Computed properties of NbPt2S3Se3 (P3m1)

This crystal was derived from HfPt2S3Se3 (P3m1; itself made from PtSe2 by substitution) by replacing Hf by Nb.

Method
We optimised the atoms and lattice with plane-wave r2SCAN+D3(BJ) in our DFT code, keeping the symmetry. For comparison we relaxed it with the hybrid HSE06+D3(BJ) (our DFT code) and rVV10 (our DFT code).

Computing times, on virtual CPUs of a shared AMD EPYC server
Method | k-points | One run
r2SCAN+D3(BJ) (our DFT code) | 10×10×2 | 65 s on 1 CPU
rVV10 (our DFT code) | 10×10×2 | 46 s on 1 CPU
r2SCAN+rVV10 (VASP) | 10×10×2 | not given
HSE06+D3(BJ) (our DFT code) | 10×10×2 | 93 s on 6 CPUs
PBEsol+DMFT (w2dynamics) | 12×12×2 | not given
One run is the wall time to compute the 9-atom cell from scratch, at fixed geometry with those k-points, plus any analysis of its bands, orbitals and charges, which differs between methods. DMFT's k-points and times are for primitive cells, which can have fewer atoms, and one run covers its bands and all the iterations of its loop.

The formation energy's elemental references include the S8 molecule. HSE06+D3(BJ) (our DFT code): In tests on layered crystals, this functional made a layer's own lattice about 1% too small, and put the layers about 3% too close. HSE06+D3(BJ) tends to make a metal's bands too wide and its moments too large, so a GGA is often nearer to measurement. The density of states is a broadened average over interpolated bands, and can be 20% or more from the value at the Fermi level itself.

Properties
Formation energy (eV/atom): r2SCAN+D3(BJ) gives −0.642, HSE06+D3(BJ) gives −0.634, rVV10 gives −0.538
Volume per atom (Å³): r2SCAN+D3(BJ) gives 20.39, HSE06+D3(BJ) gives 18.76, rVV10 gives 21.07
Bulk modulus (GPa): rVV10 gives 48
Density of states at E_F (states/eV per atom): r2SCAN+D3(BJ) gives 0.27, HSE06+D3(BJ) gives 0.22, rVV10 gives 0.32

It has no band gap in r2SCAN+D3(BJ). It has none in HSE06+D3(BJ) either. Local-orbital vdW-DF in the program SIESTA disagrees on the volume per atom, giving 22.73 Å³. Dynamical mean-field theory (PBEsol+DMFT in w2dynamics; U = 3 eV and J = 0.48 eV on Nb d; a static U of 3 eV on S p and 3 eV on Se p) describes the paramagnet at 600 K. Such results depend on U and J, and some true Mott insulators stay metals. The paramagnet is a Fermi liquid. It has a mass enhancement of 1.1 and no large unscreened d moment.

Stability
At 0 K, r2SCAN+D3(BJ) finds no imaginary vibration at the zone centre.

Structure
data_NbPt2S3Se3
_symmetry_space_group_name_H-M 'P3m1'
_symmetry_Int_Tables_number 156
_cell_length_a 3.558
_cell_length_b 3.558
_cell_length_c 16.742
_cell_angle_alpha 90
_cell_angle_beta 90
_cell_angle_gamma 120
loop_
_atom_site_label
_atom_site_fract_x
_atom_site_fract_y
_atom_site_fract_z
S1 0.6667 0.3333 0.2553
S2 0.3333 0.6667 0.4013
S3 0.6667 0.3333 0.9294
Se1 0.3333 0.6667 0.0856
Se2 0.6667 0.3333 0.5692
Se3 0.3333 0.6667 0.7618
Nb1 0 0 0.6656
Pt1 0 0 0.0036
Pt2 0 0 0.3282